Sm2CoO4 (Cmce)

The starting structure is that of Pr2CuO4 (Cmce), with Pr replaced by Sm, and Cu replaced by Co.

Method
VASP relaxed the atoms and the lattice in PBE+U, with PBE PAW potentials (O, Co, Sm_3), a 520 eV cutoff, Gaussian smearing of 0.05 eV, U = 3.32 eV on Co d and 4×4×2 k-points along the computed cell's own vectors. r2SCAN was run once at that geometry, with no U, from the same starting spins. The spins are collinear and spin–orbit coupling is left out, so no moment has an orbital part. An atom's moment is the part within a sphere round it, so the atoms' moments needn't add up to the cell's. In a test, such moments on V to Ni lay typically 0.2 to 0.4 μB from measured ordered moments. In a test, a search of spin orders like the one below ended with antiparallel spins for three in four known antiferromagnets, and with parallel ones for seven in eight ferromagnets.

Computing times, on virtual CPUs of a shared Intel Xeon server
Method | k-points | Work | Runs | Total CPU time
PBE+U (VASP) | 4×4×2 | 1 cell of 28 atoms, relaxed | 10 | 8.9 h
r2SCAN (VASP) | 4×4×2 | 1 cell of 28 atoms, fixed geometry | 1 | 2 h
A total includes any relaxation, mostly from another method's geometry, and further runs for band edges, spin states, other properties or references, whose cells and meshes can differ.

A machine-learned potential finds that the relaxed structure, once disturbed, distorts and gains about 6 meV per atom or more. The 4f electrons of Sm are frozen in the core, as in Sm³⁺, so no computed moment includes theirs. By Hund's rules the free ion has 0.71 μB, from spin and orbit together, and a crystal's field can lower that. The PBE+U formation energy is against the pure elements, each relaxed by the same method but with no U on Co. It includes the fitted corrections of Wang et al. (2021) that the Materials Project uses: −0.687 eV for each O and −1.638 eV for each Co. In a test on known compounds, such values lay typically 0.05 eV per atom from measured enthalpies, and over 0.18 in one case of ten. It doesn't show whether the crystal is stable against other compounds.

Structure
The crystal is orthorhombic (Cmce). Its 28-atom cell in JSON:
{"lattice_angstrom": [[5.3453, 0.0, 0.0], [0.0, 0.0, 5.7245], [0.0, -12.0545, 0.0]], "species": ["O", "O", "O", "O", "O", "O", "O", "O", "O", "O", "O", "O", "O", "O", "O", "O", "Co", "Co", "Co", "Co", "Sm", "Sm", "Sm", "Sm", "Sm", "Sm", "Sm", "Sm"], "fractional": [[0.5, 0.0867, 0.3166], [0.5, 0.9133, 0.6834], [0.5, 0.5867, 0.1834], [0.5, 0.4133, 0.8166], [0.25, 0.75, 0.974], [0.25, 0.25, 0.026], [0.75, 0.75, 0.974], [0.75, 0.25, 0.026], [0.0, 0.0867, 0.8166], [0.0, 0.9133, 0.1834], [0.0, 0.5867, 0.6834], [0.0, 0.4133, 0.3166], [0.75, 0.75, 0.474], [0.75, 0.25, 0.526], [0.25, 0.75, 0.474], [0.25, 0.25, 0.526], [0.0, 0.0, 0.0], [0.5, 0.5, 0.0], [0.5, 0.0, 0.5], [0.0, 0.5, 0.5], [0.5, 0.9804, 0.1384], [0.5, 0.0196, 0.8616], [0.5, 0.4804, 0.3616], [0.5, 0.5196, 0.6384], [0.0, 0.9804, 0.6384], [0.0, 0.0196, 0.3616], [0.0, 0.4804, 0.8616], [0.0, 0.5196, 0.1384]]}

Spin moments in μB, without the 4f electrons of Sm, in the same order of atoms:
PBE+U: −0.03 −0.03 −0.03 −0.03 0.00 0.00 0.00 0.00 0.03 0.03 0.03 0.03 0.00 0.00 0.00 0.00 2.60 −2.60 −2.60 2.60 −0.01 −0.01 −0.01 −0.01 0.01 0.01 0.01 0.01
r2SCAN: −0.04 −0.04 −0.04 −0.04 0.00 0.00 0.00 0.00 0.04 0.04 0.04 0.04 0.00 0.00 0.00 0.00 2.53 −2.53 −2.53 2.53 −0.01 −0.01 −0.01 −0.01 0.01 0.01 0.01 0.01

Results
Property | Method and value
Net spin moment of the 28-atom cell, without the 4f electrons of Sm | PBE+U gives 0.00 μB, r2SCAN gives 0.00 μB
Formation energy | PBE+U gives −3.041 eV/atom
Volume | PBE+U gives 13.17 Å³ per atom

In PBE+U the state given has antiparallel spins that cancel, and a gap at the computed k-points. Its spins started with sizes of 4 μB on Co. The cell was doubled to hold this order. The crystal was first relaxed from a start with parallel spins, and two other patterns of signs were then tried at that geometry. The lower lay 72 meV per atom of Co below the first state, so it was relaxed in its turn and is the one given. The first had parallel spins, with a net moment of 12.00 μB for this cell. An order that wasn't tried may lie lower. The relaxation kept the symmetry of the atoms and their starting spins. Any distortions of under 0.02 Å were then averaged out.